Computed properties of Pd3InSnBi (R3)

Pd3InSnBi was built from Au3InSnBi (R3; itself made from Au5Sn by substitution) by replacing Au by Pd.

r2SCAN: meta-GGA DFT (VASP), gave the structure
PBEsol: plane-wave DFT (GPAW), relaxed for itself
PET-OMAD-S: machine-learned potential, relaxed for itself

Computing times, on virtual CPUs of a shared Intel Xeon server
Method | k-points | One run
r2SCAN (VASP) | 8×8×8 | not given
PBEsol (GPAW) | 8×8×8 | 2.1 min on 4 CPUs
OFR2 (VASP) | 8×8×8 | not given
PET-OMAD-S | n/a | under 1 s on 1 CPU
One run is the wall time to compute the 6-atom cell from scratch, at fixed geometry with those k-points, plus any analysis of its bands, orbitals and charges, which differs between methods.

In a related crystal, the density of states at E_F still moved on a denser k-mesh. The density of states is a broadened average over interpolated bands, and can be 20% or more from the value at the Fermi level itself.

Method | Formation energy (eV/atom) | Volume per atom (Å³) | Bulk modulus (GPa) | Density of states at E_F (states/eV per atom)
r2SCAN | −0.303 | 20.78 | n/a | 0.37
PBEsol | −0.326 | 20.11 | n/a | 0.40
PET-OMAD-S | −0.336 | 19.99 | 99 | n/a

It has no band gap in r2SCAN.

At 0 K, PET-OMAD-S finds a vibration that is very soft or unstable.

The crystal is trigonal (R3). Its primitive cell in fractional coordinates:
a, b, c = 5.119, 5.119, 5.119 Å; α, β, γ = 76.63°, 76.63°, 76.63°
In 0.3658 0.3658 0.3658
Sn 0.9706 0.9706 0.9706
Pd 0.1591 0.9013 0.4417
Pd 0.9013 0.4417 0.1591
Pd 0.4417 0.1591 0.9013
Bi 0.6614 0.6614 0.6614